Relaxed structures: CdZn4S5

One point defect at a time was put into CdZn4S5: S vacancy (site 1 of 5); Zn vacancy (site 1 of 4); Zn vacancy (site 4 of 4). The perfect cell has 30 atoms. Its lattice was held, and the atoms relaxed.

CdZn4S5 (Cm), relaxed in PBE (VASP):
{"group": "Cm", "cell": {"a": 6.767, "b": 3.907, "c": 16.265, "beta": 97.97}, "sites": [["Cd", "2a", 0.499, 0.5, 0.9965], ["S", "2a", 0.0857, 0, 0.2568], ["S", "2a", 0.1881, 0.5, 0.0638], ["S", "2a", 0.2152, 0, 0.6444], ["S", "2a", 0.4459, 0.5, 0.8381], ["S", "2a", 0.483, 0, 0.4503], ["Zn", "2a", 0.0328, 0.5, 0.5968], ["Zn", "2a", 0.1337, 0, 0.4029], ["Zn", "2a", 0.2367, 0.5, 0.2097], ["Zn", "2a", 0.2634, 0, 0.7906]]}

A neutral S vacancy (site 1 of 5) in CdZn4S5 (Cm), 30-atom cell, relaxed in PBE (VASP):
29
Lattice="-5.8608 3.3837 0 5.8608 3.3837 0 -1.9536 -1.1279 -16.1073" pbc="T T T"
S -3.905 2.266 -13.551
S 0.01 2.253 -13.551
S 3.901 2.252 -13.551
Zn 0.007 0.004 -12.797
Zn -1.954 3.387 -12.797
Zn 1.956 3.382 -12.797
S 0.002 0.001 -10.386
S -1.945 3.384 -10.386
S 1.958 3.391 -10.386
Zn -1.949 1.13 -9.634
Zn 1.959 1.131 -9.642
Zn 0.004 4.515 -9.634
S -1.956 1.117 -7.219
S 1.958 1.13 -7.223
S -0.011 4.515 -7.219
Zn 0.014 0.008 -6.473
Zn -1.957 3.362 -6.473
Zn 1.933 3.391 -6.473
S 0.018 0.01 -4.06
S -1.957 3.358 -4.06
S 1.929 3.394 -4.06
Zn 3.904 2.254 -3.709
Zn -3.911 2.254 -3.168
Zn -0.004 2.254 -3.168
S -3.908 2.255 -0.857
S -0.001 2.255 -0.857
Cd 2.38 3.136 -0.07
Cd 5.433 3.137 -0.069
Cd -1.954 3.877 -0.07

A neutral Zn vacancy (site 1 of 4) in CdZn4S5 (Cm), 30-atom cell, spin-polarized, relaxed in PBE (VASP):
29
Lattice="-5.8608 3.3837 0 5.8608 3.3837 0 -1.9536 -1.1279 -16.1073" pbc="T T T"
Cd 0.089 2.201 -16.092
Cd 3.817 2.204 -16.094
Cd -3.91 2.36 -16.092
S -3.91 2.256 -13.515
S -0.001 2.253 -13.515
S 3.902 2.253 -13.515
Zn -0.001 -0.001 -12.741
Zn -1.958 3.383 -12.741
Zn 1.951 3.381 -12.741
S 0.001 0.001 -10.377
S -1.951 3.383 -10.378
S 1.954 3.386 -10.378
Zn -1.952 1.128 -9.592
Zn 1.957 1.13 -9.595
Zn 0.001 4.513 -9.592
S -1.952 1.121 -7.235
S 1.962 1.133 -7.237
S -0.006 4.516 -7.235
Zn 0.005 0.003 -6.418
Zn -1.953 3.381 -6.42
Zn 1.952 3.386 -6.42
S 0.03 0.017 -4.105
S -1.952 3.353 -4.106
S 1.928 3.4 -4.106
Zn -3.906 2.256 -3.41
Zn 0.001 2.257 -3.41
S 3.906 2.255 -1.231
S -3.908 2.254 -1.012
S -0.002 2.256 -1.012

A neutral Zn vacancy (site 4 of 4) in CdZn4S5 (Cm), 30-atom cell, spin-polarized, relaxed in PBE (VASP):
29
Lattice="-5.8608 3.3837 0 5.8608 3.3837 0 -1.9536 -1.1279 -16.1073" pbc="T T T"
Cd -3.914 2.252 -15.973
Cd 0.013 2.251 -15.963
Cd 3.91 2.27 -15.963
S -3.942 2.236 -13.484
S 0.021 2.241 -13.477
S 3.905 2.282 -13.477
Zn -0.004 0 -12.77
Zn 1.952 3.38 -12.77
S -0.001 -0.001 -10.381
S -1.956 3.382 -10.401
S 1.952 3.383 -10.381
Zn -1.955 1.172 -9.67
Zn -3.869 4.489 -9.67
Zn -0.041 4.488 -9.672
S -1.954 1.129 -7.26
S -3.907 4.51 -7.26
S -0.002 4.51 -7.261
Zn -0.001 -0.001 -6.519
Zn -1.955 3.383 -6.511
Zn 1.952 3.383 -6.519
S 0.003 0.002 -4.142
S -1.951 3.385 -4.136
S 1.957 3.386 -4.142
Zn -3.904 2.258 -3.367
Zn 0.003 2.258 -3.368
Zn 3.91 2.258 -3.368
S -3.917 2.25 -1.017
S 0.005 2.268 -1.017
S -1.94 5.638 -1.017
